Relaxed structures: ScCrW4

Hydrostatic pressure was applied to ScCrW4. The atoms and the lattice relaxed at each pressure.

ScCrW4 (Cm), relaxed in HSE12:
{"group": "Cm", "cell": {"a": 10.092, "b": 3.122, "c": 6.338, "beta": 108.83}, "sites": [["Cr", "2a", 0.1743, 0.5, 0.3466], ["Sc", "2a", 0.0045, 0, 0.0107], ["W", "2a", 0.0031, 0, 0.4969], ["W", "2a", 0.1733, 0.5, 0.8271], ["W", "2a", 0.3209, 0, 0.1726], ["W", "2a", 0.3238, 0, 0.6462]]}

ScCrW4 (Cm), at 1.5 GPa, relaxed in r2SCAN:
{"group": "Cm", "cell": {"a": 10.071, "b": 3.124, "c": 6.325, "beta": 108.71}, "sites": [["Cr", "2a", 0.1746, 0.5, 0.3465], ["Sc", "2a", 0.0033, 0, 0.0086], ["W", "2a", 0.0019, 0, 0.4965], ["W", "2a", 0.1723, 0.5, 0.8275], ["W", "2a", 0.3227, 0, 0.1716], ["W", "2a", 0.3252, 0, 0.6492]]}

ScCrW4 (Cm), at 1.5 GPa, relaxed in PBEsol:
{"group": "Cm", "cell": {"a": 10.002, "b": 3.104, "c": 6.279, "beta": 108.58}, "sites": [["Cr", "2a", 0.1743, 0.5, 0.3455], ["Sc", "2a", 0.0029, 0, 0.0082], ["W", "2a", 0.002, 0, 0.4965], ["W", "2a", 0.1716, 0.5, 0.8281], ["W", "2a", 0.3234, 0, 0.1713], ["W", "2a", 0.3258, 0, 0.6504]]}

ScCrW4 (Cm), at 1.5 GPa, relaxed in r2SCAN+rVV10:
{"group": "Cm", "cell": {"a": 10.042, "b": 3.116, "c": 6.306, "beta": 108.67}, "sites": [["Cr", "2a", 0.1745, 0.5, 0.3462], ["Sc", "2a", 0.0032, 0, 0.0087], ["W", "2a", 0.002, 0, 0.4965], ["W", "2a", 0.1721, 0.5, 0.8277], ["W", "2a", 0.3228, 0, 0.1714], ["W", "2a", 0.3254, 0, 0.6494]]}

ScCrW4 (Cm), at 1.5 GPa, relaxed in HSE06:
{"group": "Cm", "cell": {"a": 10.074, "b": 3.117, "c": 6.319, "beta": 108.74}, "sites": [["Cr", "2a", 0.1745, 0.5, 0.3464], ["Sc", "2a", 0.0041, 0, 0.0102], ["W", "2a", 0.003, 0, 0.4968], ["W", "2a", 0.1729, 0.5, 0.8274], ["W", "2a", 0.3213, 0, 0.1722], ["W", "2a", 0.3242, 0, 0.6471]]}

ScCrW4 (Cm), at 1.5 GPa, relaxed in HSE12:
{"group": "Cm", "cell": {"a": 10.07, "b": 3.116, "c": 6.323, "beta": 108.8}, "sites": [["Cr", "2a", 0.1742, 0.5, 0.3464], ["Sc", "2a", 0.0045, 0, 0.0107], ["W", "2a", 0.0032, 0, 0.4968], ["W", "2a", 0.1732, 0.5, 0.8272], ["W", "2a", 0.321, 0, 0.1724], ["W", "2a", 0.3239, 0, 0.6464]]}

ScCrW4 (Cm), at 3 GPa, relaxed in r2SCAN:
{"group": "Cm", "cell": {"a": 10.049, "b": 3.118, "c": 6.311, "beta": 108.69}, "sites": [["Cr", "2a", 0.1745, 0.5, 0.3463], ["Sc", "2a", 0.0033, 0, 0.0087], ["W", "2a", 0.002, 0, 0.4965], ["W", "2a", 0.1722, 0.5, 0.8277], ["W", "2a", 0.3228, 0, 0.1715], ["W", "2a", 0.3253, 0, 0.6494]]}

ScCrW4 (Cm), at 3 GPa, relaxed in PBEsol:
{"group": "Cm", "cell": {"a": 9.98, "b": 3.098, "c": 6.266, "beta": 108.55}, "sites": [["Cr", "2a", 0.1742, 0.5, 0.3452], ["Sc", "2a", 0.0029, 0, 0.0082], ["W", "2a", 0.002, 0, 0.4964], ["W", "2a", 0.1715, 0.5, 0.8283], ["W", "2a", 0.3235, 0, 0.1713], ["W", "2a", 0.3259, 0, 0.6506]]}

ScCrW4 (Cm), at 3 GPa, relaxed in r2SCAN+rVV10:
{"group": "Cm", "cell": {"a": 10.02, "b": 3.11, "c": 6.292, "beta": 108.65}, "sites": [["Cr", "2a", 0.1744, 0.5, 0.346], ["Sc", "2a", 0.0032, 0, 0.0087], ["W", "2a", 0.0021, 0, 0.4964], ["W", "2a", 0.172, 0.5, 0.8279], ["W", "2a", 0.3229, 0, 0.1714], ["W", "2a", 0.3254, 0, 0.6496]]}

ScCrW4 (Cm), at 3 GPa, relaxed in HSE06:
{"group": "Cm", "cell": {"a": 10.052, "b": 3.112, "c": 6.305, "beta": 108.71}, "sites": [["Cr", "2a", 0.1744, 0.5, 0.3462], ["Sc", "2a", 0.0041, 0, 0.0102], ["W", "2a", 0.0031, 0, 0.4967], ["W", "2a", 0.1728, 0.5, 0.8275], ["W", "2a", 0.3214, 0, 0.1721], ["W", "2a", 0.3243, 0, 0.6473]]}

ScCrW4 (Cm), at 3 GPa, relaxed in HSE12:
{"group": "Cm", "cell": {"a": 10.049, "b": 3.111, "c": 6.309, "beta": 108.77}, "sites": [["Cr", "2a", 0.1741, 0.5, 0.3462], ["Sc", "2a", 0.0045, 0, 0.0107], ["W", "2a", 0.0033, 0, 0.4967], ["W", "2a", 0.1731, 0.5, 0.8274], ["W", "2a", 0.321, 0, 0.1723], ["W", "2a", 0.324, 0, 0.6467]]}

ScCrW4 (Cm), at 6 GPa, relaxed in r2SCAN:
{"group": "Cm", "cell": {"a": 10.006, "b": 3.106, "c": 6.283, "beta": 108.64}, "sites": [["Cr", "2a", 0.1743, 0.5, 0.3458], ["Sc", "2a", 0.0033, 0, 0.0087], ["W", "2a", 0.0021, 0, 0.4964], ["W", "2a", 0.1719, 0.5, 0.828], ["W", "2a", 0.3229, 0, 0.1713], ["W", "2a", 0.3255, 0, 0.6498]]}

ScCrW4 (Cm), at 6 GPa, relaxed in PBEsol:
{"group": "Cm", "cell": {"a": 9.937, "b": 3.087, "c": 6.239, "beta": 108.5}, "sites": [["Cr", "2a", 0.1739, 0.5, 0.3447], ["Sc", "2a", 0.0029, 0, 0.0083], ["W", "2a", 0.0022, 0, 0.4963], ["W", "2a", 0.1712, 0.5, 0.8286], ["W", "2a", 0.3237, 0, 0.1711], ["W", "2a", 0.3261, 0, 0.651]]}

ScCrW4 (Cm), at 6 GPa, relaxed in r2SCAN+rVV10:
{"group": "Cm", "cell": {"a": 9.978, "b": 3.099, "c": 6.265, "beta": 108.6}, "sites": [["Cr", "2a", 0.1741, 0.5, 0.3455], ["Sc", "2a", 0.0032, 0, 0.0087], ["W", "2a", 0.0022, 0, 0.4963], ["W", "2a", 0.1718, 0.5, 0.8282], ["W", "2a", 0.323, 0, 0.1712], ["W", "2a", 0.3256, 0, 0.65]]}

ScCrW4 (Cm), at 6 GPa, relaxed in HSE06:
{"group": "Cm", "cell": {"a": 10.01, "b": 3.101, "c": 6.278, "beta": 108.67}, "sites": [["Cr", "2a", 0.1742, 0.5, 0.3458], ["Sc", "2a", 0.004, 0, 0.0102], ["W", "2a", 0.0032, 0, 0.4966], ["W", "2a", 0.1725, 0.5, 0.8278], ["W", "2a", 0.3216, 0, 0.1719], ["W", "2a", 0.3245, 0, 0.6477]]}

ScCrW4 (Cm), at 6 GPa, relaxed in HSE12:
{"group": "Cm", "cell": {"a": 10.007, "b": 3.1, "c": 6.282, "beta": 108.71}, "sites": [["Cr", "2a", 0.174, 0.5, 0.3459], ["Sc", "2a", 0.0044, 0, 0.0107], ["W", "2a", 0.0034, 0, 0.4966], ["W", "2a", 0.1728, 0.5, 0.8276], ["W", "2a", 0.3212, 0, 0.1721], ["W", "2a", 0.3242, 0, 0.6471]]}
